Orthorhombic NaCoF3 from first principles

The starting structure is Materials Project mp-21404.

Method
VASP relaxed the atoms and the lattice in PBE+U, with PBE PAW potentials (F, Na_pv, Co), a 520 eV cutoff, Gaussian smearing of 0.05 eV, U = 3.32 eV on Co d and 4×3×4 k-points along the computed cell's own vectors. r2SCAN was run once at that geometry, with no U, from the same starting spins. The spins are collinear and spin–orbit coupling is left out, so no moment has an orbital part. An atom's moment is the part within a sphere round it, so the atoms' moments needn't add up to the cell's. In a test, such moments on V to Ni lay typically 0.2 to 0.4 μB from measured ordered moments. In a test, a search of spin orders like the one below ended with antiparallel spins for three in four known antiferromagnets, and with parallel ones for seven in eight ferromagnets.

Computing times, on virtual CPUs of a shared Intel Xeon server
Method | k-points | Work | Runs | Total CPU time
PBE+U (VASP) | 4×3×4 | 1 cell of 20 atoms, relaxed | 6 | 15 h
r2SCAN (VASP) | 4×3×4 | 1 cell of 20 atoms, fixed geometry | 1 | 4 h
A total includes any relaxation, mostly from another method's geometry, and further runs for band edges, spin states, other properties or references, whose cells and meshes can differ.

The PBE+U formation energy is against the pure elements, each relaxed by the same method but with no U on Co. It includes the fitted corrections of Wang et al. (2021) that the Materials Project uses: −0.462 eV for each F and −1.638 eV for each Co. In a test on known compounds, such values lay typically 0.05 eV per atom from measured enthalpies, and over 0.18 in one case of ten. It doesn't show whether the crystal is stable against other compounds.

Structure
The crystal is orthorhombic (Pnma). Its 20-atom cell in fractional coordinates:
a, b, c = 5.669, 7.851, 5.483 Å; α, β, γ = 90°, 90°, 90°
F 0.2967 0.4436 0.7
F 0.2033 0.5564 0.2
F 0.7967 0.0564 0.8
F 0.7033 0.9436 0.3
F 0.7033 0.5564 0.3
F 0.7967 0.4436 0.8
F 0.2033 0.9436 0.2
F 0.2967 0.0564 0.7
F 0.4583 0.25 0.1072
F 0.0417 0.75 0.6072
F 0.9583 0.25 0.3928
F 0.5417 0.75 0.8928
Na 0.9434 0.75 0.0173
Na 0.5566 0.25 0.5173
Na 0.4434 0.75 0.4827
Na 0.0566 0.25 0.9827
Co 0 0.5 0.5
Co 0.5 0.5 0
Co 0.5 0 0
Co 0 0 0.5

Spin moments in μB, in the same order of atoms:
PBE+U: 0.00 0.00 0.00 0.00 0.00 0.00 0.00 0.00 0.00 0.00 0.00 0.00 0.00 0.00 0.00 0.00 2.77 −2.77 2.77 −2.77
r2SCAN: 0.00 0.00 0.00 0.00 0.00 0.00 0.00 0.00 0.00 0.00 0.00 0.00 0.00 0.00 0.00 0.00 2.74 −2.74 2.74 −2.74

Results
Net spin moment of the 20-atom cell: PBE+U gives 0.00 μB, r2SCAN gives 0.00 μB
Formation energy: PBE+U gives −2.633 eV/atom
Volume: PBE+U gives 12.20 Å³ per atom

In PBE+U the state given has antiparallel spins that cancel, and a gap at the computed k-points. Its spins started with sizes of 4 μB on Co. The crystal was first relaxed from a start with parallel spins, and two other patterns of signs were then tried at that geometry. The lower lay 33 meV per atom of Co below the first state, so it was relaxed in its turn and is the one given. The first had parallel spins, with a net moment of 12.00 μB for this cell. An order that wasn't tried may lie lower. The relaxation kept the symmetry of the atoms and their starting spins. Any distortions of under 0.02 Å were then averaged out.

Experiment
The measured lattice constant a is 5.606 Å at 293 K (Lütgert and Babel, 1992), while PBE+U gives 5.669 Å. The measured lattice constant b is 7.786 Å at 293 K (Lütgert and Babel, 1992), while PBE+U gives 7.851 Å. The measured lattice constant c is 5.422 Å at 293 K (Lütgert and Babel, 1992), while PBE+U gives 5.483 Å. The measured ordered moment of Co is 2.89 μB at 4 K (Crawford et al., 2025; it includes the orbital moment), while PBE+U gives 2.77 μB.